Relaxed structures: InScO3

One point defect at a time was put into InScO3: In-on-Sc antisite; In vacancy; Sc-on-In antisite. The perfect cell has 40 atoms. Its lattice was held, and the atoms relaxed.

A neutral In-on-Sc antisite in InScO3 (R32), 40-atom cell, relaxed in PBEsol (VASP):
{"group": "R3", "cell": {"a": 10.815, "c": 14.469}, "sites": [["In", "3a", 0, 0, 0.1066], ["In", "3a", 0, 0, 0.6078], ["In", "3a", 0, 0, 0.8934], ["In", "9b", 0.0019, 0.5006, 0.8936], ["In", "9b", 0.1664, 0.3334, 0.4404], ["O", "9b", 0.0006, 0.1537, 0.0001], ["O", "9b", 0.0121, 0.1784, 0.3332], ["O", "9b", 0.0126, 0.679, 0.3331], ["O", "9b", 0.0228, 0.8339, 0.8328], ["O", "9b", 0.0232, 0.3335, 0.8334], ["O", "9b", 0.1479, 0.1455, 0.4983], ["O", "9b", 0.1605, 0.4807, 0.3335], ["O", "9b", 0.1675, 0.6897, 0.8336], ["Sc", "3a", 0, 0, 0.3935], ["Sc", "9b", 0.0002, 0.5, 0.6063], ["Sc", "9b", 0.1668, 0.8316, 0.7278]]}

A neutral In vacancy in InScO3 (R32), 40-atom cell, spin-polarized, relaxed in PBEsol (VASP):
{"group": "R3", "cell": {"a": 10.815, "c": 14.469}, "sites": [["In", "3a", 0, 0, 0.9108], ["In", "9b", 0.1674, 0.8312, 0.4407], ["In", "9b", 0.168, 0.3369, 0.2276], ["O", "9b", 0.004, 0.8587, 0.5008], ["O", "9b", 0.0134, 0.6798, 0.3351], ["O", "9b", 0.0155, 0.1785, 0.3318], ["O", "9b", 0.023, 0.3375, 0.8306], ["O", "9b", 0.0238, 0.8361, 0.835], ["O", "9b", 0.1433, 0.6919, 0.8325], ["O", "9b", 0.1664, 0.0035, 0.9909], ["O", "9b", 0.1679, 0.487, 0.3343], ["Sc", "3a", 0, 0, 0.3948], ["Sc", "3a", 0, 0, 0.6084], ["Sc", "9b", 0.1672, 0.3364, 0.9413], ["Sc", "9b", 0.1676, 0.3408, 0.7258]]}

A neutral Sc-on-In antisite in InScO3 (R32), 40-atom cell, relaxed in PBEsol (VASP):
{"group": "R3", "cell": {"a": 10.815, "c": 14.469}, "sites": [["In", "3a", 0, 0, 0.8936], ["In", "9b", 0.002, 0.5019, 0.8928], ["In", "9b", 0.1667, 0.8332, 0.4395], ["O", "9b", 0.0006, 0.6546, 0.9997], ["O", "9b", 0.0006, 0.3559, 0.5004], ["O", "9b", 0.0016, 0.1527, 0.0023], ["O", "9b", 0.0128, 0.1796, 0.3334], ["O", "9b", 0.0228, 0.8331, 0.8338], ["O", "9b", 0.145, 0.1442, 0.4998], ["O", "9b", 0.1661, 0.4869, 0.3333], ["O", "9b", 0.1733, 0.6902, 0.832], ["Sc", "3a", 0, 0, 0.1047], ["Sc", "3a", 0, 0, 0.394], ["Sc", "3a", 0, 0, 0.6064], ["Sc", "9b", 0.0005, 0.4995, 0.606], ["Sc", "9b", 0.1673, 0.3352, 0.7274]]}
